Relaxed structures: TiSiO4

In TiSiO4, one Si atom in 4 was replaced by Al, Sb or Bi. All runs used one cell of 24 atoms, in which the atoms and the lattice relaxed.

Al substituting for Si in TiSiO4 (F-43m), 1 in 4, spin-polarized, relaxed in PBEsol (VASP):
{"group": "P-43m", "cell": {"a": 7.981}, "sites": [["Al", "1b", 0.5, 0.5, 0.5], ["O", "4e", 0.3736, 0.3736, 0.6264], ["O", "12i", 0.1169, 0.1169, 0.6192], ["Si", "3d", 0, 0, 0.5], ["Ti", "4e", 0.2468, 0.2468, 0.7532]]}

Sb substituting for Si in TiSiO4 (F-43m), 1 in 4, spin-polarized, relaxed in PBEsol (VASP):
24
Lattice="7.659 0.059 -0.0076 -0.0076 0.1013 8.016 -0.059 -7.8475 -0.1013" pbc="T T T"
Si 1.677 -3.834 0.228
O 4.444 -7.056 0.349
O 6.815 -0.505 0.842
O 2.675 -4.778 1.107
O 0.632 -3.085 1.237
Ti 3.823 -6.035 1.696
Ti 7.547 -1.605 2.067
O 5.289 -5.225 2.372
O 3.053 -6.961 3.04
O 6.229 -2.202 3.148
O 1.04 -0.742 3.111
Sb 5.404 -3.843 3.814
Si 2.077 0.053 4.085
O 6.975 -4.572 4.672
O 1.243 -6.776 4.997
O 2.905 -1.037 4.971
O 4.392 -3.51 5.507
Ti 0.094 -5.704 5.896
Ti 3.717 -2.015 6.248
O 6.484 -6.665 6.659
O 5.136 -1.099 6.9
O 0.899 -4.665 7.148
O 2.541 -2.567 7.503
Si 5.695 -7.702 7.641

Bi substituting for Si in TiSiO4 (F-43m), 1 in 4, spin-polarized, relaxed in PBEsol (VASP):
24
Lattice="7.7339 0.0063 -0.0375 -0.0375 0.0036 7.9336 -0.0063 -7.737 -0.0036" pbc="T T T"
Si 5.735 -7.703 0.429
O 1.106 -2.704 0.402
O 2.559 -4.977 0.474
O 4.988 -6.566 1.335
O 6.495 -1.071 1.373
Ti 0.239 -2.04 1.843
Ti 3.55 -5.59 1.857
O 4.147 -4.115 2.69
O 7.47 -3.482 2.742
O 1.297 -1.061 2.921
O 2.581 -6.523 3.057
Bi 5.808 -3.864 3.947
Si 1.98 -0.004 3.953
O 3.163 -0.728 4.804
O 0.881 -7.185 5.02
O 6.163 -5.646 4.98
O 5.512 -2.334 5.355
Ti 7.556 -6.134 6.003
Ti 3.992 -1.699 6.074
O 0.721 -4.637 6.518
O 2.944 -3.105 6.54
O 6.836 -7.007 7.418
Si 1.813 -3.853 7.452
O 4.55 -0.695 7.471
